Crystal record: Zr3NbW2N6 (Cm)

Zr3NbW2N6 was modelled from Zr3NbMo2N6 (Cm; itself made from MoN by substitution) by replacing Mo by W.

How was it computed?
The geometry is from r2SCAN (VASP, 520 eV cutoff) under symmetry constraints. Values from PBEsol (VASP) and the machine-learned potential MACE-MPA-0 follow a separate relaxation.

Computing times, on virtual CPUs of a shared Intel Xeon server
Method | k-points | One run
r2SCAN (VASP) | 10×5×10 | 4 min on 8 CPUs
PBEsol (VASP) | 10×5×10 | 2.4 min on 6 CPUs
LAK (VASP) | 10×5×10 | 4.2 min on 8 CPUs
MACE-MPA-0 | n/a | under 1 s on 1 CPU
One run is the wall time to compute the 12-atom cell from scratch, at fixed geometry with those k-points, plus any analysis of its bands, orbitals and charges, which differs between methods.

The density of states is a broadened average over interpolated bands, and can be 20% or more from the value at the Fermi level itself.

Where are the atoms?
Monoclinic, Cm (No. 8), with a = 15.488 Å, b = 3.085 Å, c = 5.771 Å, β = 90.2°
N 2a (0.4486, 0, 0.240), 2a (0.5531, 0, 0.760), 2a (0.7789, 0, 0.260), 2a (0.8863, 0, 0.768), 2a (0.1156, 0, 0.231), 2a (0.2178, 0, 0.744)
Zr 2a (0.0017, 0, 0.999), 2a (0.3472, 0, 0.507), 2a (0.6540, 0, 0.493)
Nb 2a (0.3180, 0, 0.008)
W 2a (0.0001, 0, 0.499), 2a (0.6787, 0, 0.991)

What does the calculation predict?
Property | r2SCAN | PBEsol | MACE-MPA-0
Formation energy (eV/atom) | −1.103 | −1.123 | −0.918
Volume per atom (Å³) | 11.49 | 11.18 | 11.57
Bulk modulus (GPa) | n/a | n/a | 270
Density of states within 0.4 eV of E_F (states/eV per atom) | 0.27 | 0.38 | n/a

It has no band gap in r2SCAN, and the states at the Fermi level are mainly Zr d and W d.

What is known of its stability?
At 0 K, MACE-MPA-0 finds a vibration that is very soft or unstable.